Relaxed structures: LaPtSn2

In LaPtSn2, one Sn atom in 16 (site 1 of 3) was replaced by Al or Bi. All runs used one cell of 32 atoms, in which the atoms and the lattice relaxed.

LaPtSn2 (P21/m), relaxed in r2SCAN (our DFT code):
{"group": "P2_1/m", "cell": {"a": 4.693, "b": 9.527, "c": 9.198, "beta": 104.72}, "sites": [["La", "2a", 0, 0, 0], ["La", "2e", 0.2035, 0.75, 0.4061], ["Pt", "4f", 0.3507, 0.0046, 0.7015], ["Sn", "2e", 0.4141, 0.75, 0.8319], ["Sn", "2e", 0.4247, 0.25, 0.8521], ["Sn", "4f", 0.1979, 0.0925, 0.396]]}

LaPtSn2 (P21/m), relaxed in PBEsol (our DFT code):
{"group": "P2_1/m", "cell": {"a": 4.648, "b": 9.467, "c": 9.092, "beta": 104.73}, "sites": [["La", "2a", 0, 0, 0], ["La", "2e", 0.2034, 0.75, 0.4061], ["Pt", "4f", 0.3509, 0.006, 0.7023], ["Sn", "2e", 0.414, 0.75, 0.8301], ["Sn", "2e", 0.4254, 0.25, 0.8531], ["Sn", "4f", 0.198, 0.0929, 0.3961]]}

LaPtSn2 (P21/m), relaxed in HSE06 (our DFT code):
{"group": "P2_1/m", "cell": {"a": 4.682, "b": 9.501, "c": 9.152, "beta": 104.74}, "sites": [["La", "2a", 0, 0, 0], ["La", "2e", 0.2035, 0.75, 0.4063], ["Pt", "4f", 0.3504, 0.0045, 0.701], ["Sn", "2e", 0.414, 0.75, 0.8305], ["Sn", "2e", 0.4248, 0.25, 0.8523], ["Sn", "4f", 0.1979, 0.0928, 0.3961]]}

LaPtSn2 (P21/m), relaxed in HSE12s (our DFT code):
{"group": "P2_1/m", "cell": {"a": 4.683, "b": 9.495, "c": 9.145, "beta": 104.76}, "sites": [["La", "2a", 0, 0, 0], ["La", "2e", 0.2033, 0.75, 0.4062], ["Pt", "4f", 0.3501, 0.0042, 0.7005], ["Sn", "2e", 0.4145, 0.75, 0.8302], ["Sn", "2e", 0.4251, 0.25, 0.8521], ["Sn", "4f", 0.1977, 0.0928, 0.3957]]}

LaPtSn2 (P21/m), relaxed in optB88-vdW (CP2K):
{"group": "P2_1/m", "cell": {"a": 4.741, "b": 9.676, "c": 9.35, "beta": 104.6}, "sites": [["La", "2a", 0, 0, 0], ["La", "2e", 0.2026, 0.75, 0.4044], ["Pt", "4f", 0.3513, 0.005, 0.703], ["Sn", "2e", 0.4161, 0.75, 0.8356], ["Sn", "2e", 0.4244, 0.25, 0.8511], ["Sn", "4f", 0.1977, 0.0927, 0.3955]]}

Al substituting for Sn (site 1 of 3) in LaPtSn2 (P21/m), 1 in 16, relaxed in r2SCAN (our DFT code):
32
Lattice="-2.3516 8.7849 0 9.4109 0.0012 0 -4.7055 -0.0006 -9.5245" pbc="T T T"
Pt 2.364 2.641 -9.478
Pt -4.71 6.242 -9.476
Pt -2.362 2.622 -9.441
Sn 2.36 5.327 -8.619
Sn -2.356 5.356 -8.631
Sn -2.347 1.097 -7.143
Sn 2.356 1.3 -7.143
La -0.052 3.532 -7.143
La 4.761 3.53 -7.143
Al -4.695 7.14 -7.143
Sn -0.023 7.289 -7.143
Sn 2.36 5.327 -5.668
Sn -2.356 5.356 -5.656
Pt -2.362 2.622 -4.845
Pt 2.364 2.641 -4.809
Pt 4.701 6.243 -4.811
La -0.01 0.01 -4.74
La 4.713 0.008 -4.729
Pt 0.009 6.164 -4.708
Sn -0.006 3.47 -3.888
Sn 4.713 3.506 -3.889
Sn 2.353 1.507 -2.374
Sn 7.058 1.508 -2.388
La -2.352 5.213 -2.377
La 2.353 5.214 -2.385
Sn -0.003 7.487 -2.363
Sn 4.703 7.488 -2.399
Sn 0.007 3.505 -0.873
Sn 4.7 3.471 -0.874
Pt 4.715 6.165 -0.054
La 0.008 0.008 -0.034
La 4.696 0.011 -0.023

Al substituting for Sn (site 1 of 3) in LaPtSn2 (P21/m), 1 in 16, relaxed in PBEsol (our DFT code):
32
Lattice="-2.3285 8.6867 0 9.3201 0.0016 0 -4.6601 -0.0008 -9.4604" pbc="T T T"
Pt -2.34 2.584 -9.361
Pt 2.341 2.602 -9.405
Pt -4.665 6.175 -9.433
Sn -2.334 5.292 -8.57
Sn 2.337 5.267 -8.56
Sn -2.323 1.085 -7.095
Sn 2.327 1.282 -7.095
La -0.048 3.5 -7.095
La 4.709 3.496 -7.095
Al -4.656 7.058 -7.095
Sn -0.002 7.197 -7.095
Sn -2.334 5.292 -5.62
Sn 2.337 5.267 -5.63
Pt -2.34 2.584 -4.829
Pt 2.341 2.602 -4.785
Pt 4.655 6.177 -4.757
La -0.007 0.004 -4.718
La 4.667 0.005 -4.708
Pt 0.007 6.103 -4.665
Sn -0.007 3.429 -3.859
Sn 4.668 3.469 -3.86
Sn 2.331 1.504 -2.354
Sn 6.991 1.505 -2.376
La -2.329 5.155 -2.361
La 2.331 5.156 -2.369
Sn 4.658 7.413 -2.383
Sn -0.002 7.413 -2.348
Sn 4.653 3.43 -0.871
Sn 0.008 3.468 -0.87
Pt 4.667 6.104 -0.066
La 0.007 0.004 -0.022
La 4.653 0.005 -0.012

Al substituting for Sn (site 1 of 3) in LaPtSn2 (P21/m), 1 in 16, relaxed in HSE06 (our DFT code):
32
Lattice="-2.3456 8.7413 0 9.3908 0.0023 0 -4.6954 -0.0011 -9.4956" pbc="T T T"
Pt -4.698 6.195 -9.457
Pt -2.357 2.618 -9.417
Pt 2.357 2.632 -9.45
Sn -2.351 5.325 -8.602
Sn 2.356 5.302 -8.592
Sn -2.343 1.097 -7.122
Sn 2.352 1.29 -7.122
La -0.048 3.519 -7.122
La 4.746 3.52 -7.122
Al -4.69 7.097 -7.122
Sn -0.007 7.241 -7.122
Sn 2.356 5.302 -5.652
Sn -2.351 5.325 -5.641
Pt -2.357 2.618 -4.826
Pt 2.357 2.632 -4.794
Pt 4.693 6.198 -4.787
La -0.008 0.009 -4.726
La 4.703 0.008 -4.718
Pt 0.008 6.13 -4.697
Sn -0.005 3.455 -3.874
Sn 4.701 3.486 -3.873
Sn 2.349 1.511 -2.366
Sn 7.045 1.512 -2.382
La -2.347 5.186 -2.371
La 2.348 5.187 -2.377
Sn -0.003 7.453 -2.357
Sn 4.692 7.454 -2.391
Sn 0.005 3.485 -0.875
Sn 4.69 3.456 -0.873
Pt 4.703 6.132 -0.051
La 0.008 0.007 -0.03
La 4.688 0.01 -0.021

Al substituting for Sn (site 1 of 3) in LaPtSn2 (P21/m), 1 in 16, relaxed in HSE12s (our DFT code):
32
Lattice="-2.3464 8.7346 0 9.3948 0.0025 0 -4.6974 -0.0012 -9.4893" pbc="T T T"
Pt -2.357 2.621 -9.415
Pt 2.358 2.636 -9.447
Pt -4.7 6.185 -9.449
Sn -2.353 5.325 -8.596
Sn 2.358 5.303 -8.586
Sn -2.344 1.099 -7.117
Sn 2.352 1.293 -7.117
La -0.047 3.518 -7.117
La 4.747 3.517 -7.117
Al -4.692 7.088 -7.117
Sn -0.004 7.233 -7.117
Sn -2.353 5.325 -5.638
Sn 2.358 5.303 -5.648
Pt -2.357 2.621 -4.819
Pt 2.358 2.636 -4.787
Pt 4.695 6.187 -4.785
La -0.006 0.009 -4.728
La 4.703 0.007 -4.719
Pt 0.007 6.12 -4.697
Sn -0.005 3.449 -3.872
Sn 4.703 3.477 -3.87
Sn 2.35 1.513 -2.364
Sn 7.047 1.514 -2.38
La -2.348 5.183 -2.37
La 2.349 5.185 -2.375
Sn -0.002 7.447 -2.356
Sn 4.695 7.448 -2.389
Sn 0.006 3.476 -0.875
Sn 4.692 3.451 -0.873
La 0.006 0.006 -0.025
La 4.692 0.01 -0.017
Pt 4.705 6.121 -0.048

Al substituting for Sn (site 1 of 3) in LaPtSn2 (P21/m), 1 in 16, relaxed in optB88-vdW (CP2K):
32
Lattice="-2.3763 8.9272 0 9.51 0.0012 0 -4.755 -0.0006 -9.6651" pbc="T T T"
Pt -2.39 2.648 -9.568
Pt 2.393 2.671 -9.62
Pt -4.767 6.382 -9.583
Sn -2.38 5.456 -8.755
Sn 2.38 5.411 -8.741
Sn -2.37 1.103 -7.249
Sn 2.373 1.345 -7.249
La -0.071 3.576 -7.249
La 4.825 3.57 -7.249
Al -4.755 7.291 -7.249
Sn -0.002 7.454 -7.249
Sn 2.38 5.411 -5.757
Sn -2.38 5.456 -5.743
Pt -2.39 2.648 -4.929
Pt 2.393 2.671 -4.878
Pt 4.743 6.383 -4.914
La -0.006 0.005 -4.818
La 4.765 0.003 -4.805
Pt 0.01 6.276 -4.772
Sn -0.008 3.516 -3.946
Sn 4.765 3.567 -3.947
Sn 2.375 1.491 -2.407
Sn 7.13 1.492 -2.425
La -2.376 5.307 -2.411
La 2.379 5.308 -2.421
Sn 0.002 7.592 -2.388
Sn 4.757 7.593 -2.444
Sn 4.747 3.516 -0.886
Sn 0.01 3.567 -0.886
Pt 4.765 6.276 -0.06
La 0.01 0.002 -0.028
La 4.749 0.006 -0.014

Bi substituting for Sn (site 1 of 3) in LaPtSn2 (P21/m), 1 in 16, relaxed in r2SCAN (our DFT code):
32
Lattice="-2.343 8.9753 0 9.3753 0.0009 0 -4.6876 -0.0004 -9.5266" pbc="T T T"
Pt -2.335 2.687 -9.514
Pt 2.336 2.674 -9.477
La -7.024 8.972 -9.521
Sn -2.349 5.377 -8.659
Sn 2.342 5.405 -8.661
Sn 2.348 1.309 -7.145
Sn -2.365 1.459 -7.145
La 0.031 3.647 -7.145
La 4.648 3.666 -7.145
Sn -0.002 7.464 -7.145
Bi -4.655 7.574 -7.145
Sn -2.349 5.377 -5.631
Sn 2.342 5.405 -5.629
La 0 0.005 -4.76
Pt -2.335 2.687 -4.776
Pt 2.336 2.674 -4.813
La 2.351 8.972 -4.769
Pt 4.688 6.247 -4.665
Pt -0.009 6.29 -4.73
Sn 4.683 3.528 -3.872
Sn 0.006 3.569 -3.878
Sn 2.349 1.495 -2.391
Sn 7.037 1.495 -2.373
La -2.343 5.342 -2.383
La 2.345 5.343 -2.38
Sn 0.003 7.653 -2.403
Sn 4.691 7.654 -2.361
Sn -0.005 3.527 -0.891
Sn 4.694 3.569 -0.885
Pt 0 6.247 -0.098
La 4.688 0.006 -0.003
Pt 4.679 6.291 -0.033

Bi substituting for Sn (site 1 of 3) in LaPtSn2 (P21/m), 1 in 16, relaxed in PBEsol (our DFT code):
32
Lattice="-2.3199 8.8654 0 9.2867 0.0019 0 -4.6433 -0.0009 -9.4673" pbc="T T T"
La -6.959 8.862 -9.464
Pt -2.312 2.642 -9.441
Pt 2.315 2.636 -9.403
Sn -2.325 5.315 -8.6
Sn 2.321 5.344 -8.602
Sn 2.328 1.287 -7.1
Sn -2.344 1.424 -7.1
La 0.029 3.603 -7.1
La 4.608 3.62 -7.1
Bi -4.609 7.449 -7.1
Sn -0.008 7.357 -7.1
Sn -2.325 5.315 -5.601
Sn 2.321 5.344 -5.599
Pt -2.312 2.642 -4.76
Pt 2.315 2.636 -4.798
La 0.001 0.006 -4.729
Pt -0.008 6.221 -4.686
La 2.327 8.864 -4.737
Pt 4.645 6.183 -4.626
Sn 0.007 3.524 -3.851
Sn 4.639 3.485 -3.846
Sn 2.327 1.494 -2.378
Sn 6.97 1.495 -2.355
La -2.32 5.275 -2.367
La 2.323 5.276 -2.366
Sn 0.003 7.569 -2.386
Sn 4.646 7.57 -2.348
Sn -0.004 3.484 -0.888
Sn 4.65 3.525 -0.882
Pt 0.001 6.183 -0.108
La 4.645 0.007 -0.005
Pt 4.636 6.222 -0.048

Bi substituting for Sn (site 1 of 3) in LaPtSn2 (P21/m), 1 in 16, relaxed in HSE06 (our DFT code):
32
Lattice="-2.3351 8.924 0 9.3542 0.0036 0 -4.6771 -0.0018 -9.4999" pbc="T T T"
Pt -2.329 2.673 -9.486
Pt 2.333 2.666 -9.451
La -7.006 8.917 -9.492
Sn -2.341 5.348 -8.631
Sn 2.34 5.376 -8.633
Sn 2.345 1.3 -7.125
Sn -2.355 1.445 -7.125
La 0.032 3.628 -7.125
La 4.642 3.647 -7.125
Sn -0.004 7.407 -7.125
Bi -4.648 7.513 -7.125
Sn -2.341 5.348 -5.619
Sn 2.34 5.376 -5.617
Pt -2.329 2.673 -4.764
Pt 2.333 2.666 -4.799
La 2.349 8.921 -4.757
La -0.003 0.003 -4.749
Pt -0.007 6.25 -4.716
Pt 4.679 6.217 -4.659
Sn 0.007 3.546 -3.864
Sn 4.674 3.512 -3.861
Sn 2.347 1.501 -2.385
Sn 7.024 1.503 -2.365
La -2.337 5.309 -2.375
La 2.341 5.311 -2.375
Sn 0.002 7.613 -2.395
Sn 4.679 7.614 -2.355
Sn -0.003 3.511 -0.888
Sn 4.684 3.548 -0.886
Pt 0.002 6.215 -0.091
La 4.674 0.005 -0.001
Pt 4.671 6.251 -0.034

Bi substituting for Sn (site 1 of 3) in LaPtSn2 (P21/m), 1 in 16, relaxed in HSE12s (our DFT code):
32
Lattice="-2.3354 8.9165 0 9.3584 0.0044 0 -4.6792 -0.0022 -9.493" pbc="T T T"
Pt -2.33 2.676 -9.481
La -7.008 8.91 -9.486
Pt 2.335 2.668 -9.447
Sn -2.341 5.348 -8.624
Sn 2.341 5.375 -8.626
Sn 2.346 1.302 -7.12
Sn -2.355 1.446 -7.12
La 0.031 3.623 -7.12
La 4.645 3.644 -7.12
Sn -0.001 7.398 -7.12
Bi -4.651 7.506 -7.12
Sn -2.341 5.348 -5.615
Sn 2.341 5.375 -5.613
Pt -2.33 2.676 -4.758
Pt 2.335 2.668 -4.792
La 2.35 8.914 -4.754
La -0.003 0.002 -4.746
Pt -0.006 6.24 -4.715
Pt 4.682 6.208 -4.659
Sn 0.007 3.538 -3.861
Sn 4.677 3.507 -3.859
Sn 2.346 1.503 -2.383
Sn 7.025 1.505 -2.364
La -2.337 5.304 -2.373
La 2.342 5.307 -2.373
Sn 0.002 7.604 -2.393
Sn 4.682 7.606 -2.353
Sn -0.002 3.504 -0.887
Sn 4.686 3.54 -0.885
Pt 0.002 6.206 -0.087
La 4.676 0.004 -0.001
Pt 4.674 6.242 -0.031

Bi substituting for Sn (site 1 of 3) in LaPtSn2 (P21/m), 1 in 16, relaxed in optB88-vdW (CP2K):
32
Lattice="-2.3645 9.1313 0 9.4648 0.0017 0 -4.7324 -0.0009 -9.6817" pbc="T T T"
Pt -2.351 2.718 -9.665
La -7.09 9.129 -9.679
Pt 2.357 2.708 -9.623
Sn -2.372 5.478 -8.797
Sn 2.367 5.512 -8.799
Sn 2.374 1.337 -7.261
Sn -2.397 1.486 -7.261
La 0.034 3.689 -7.261
La 4.69 3.72 -7.261
Sn -0.006 7.626 -7.261
Bi -4.698 7.726 -7.261
Sn -2.372 5.478 -5.726
Sn 2.367 5.512 -5.724
Pt -2.351 2.718 -4.857
Pt 2.357 2.708 -4.899
La -0.002 0.011 -4.833
Pt -0.009 6.418 -4.806
La 2.375 9.131 -4.843
Pt 4.734 6.357 -4.716
Sn 0.008 3.63 -3.938
Sn 4.728 3.572 -3.931
Sn 2.367 1.491 -2.431
Sn 7.099 1.492 -2.41
La -2.363 5.456 -2.422
La 2.369 5.456 -2.419
Sn 0.007 7.783 -2.449
Sn 4.739 7.784 -2.392
Sn -0.004 3.572 -0.91
Sn 4.74 3.631 -0.903
Pt 0.002 6.356 -0.125
La 4.73 0.011 -0.008
Pt 4.723 6.419 -0.034
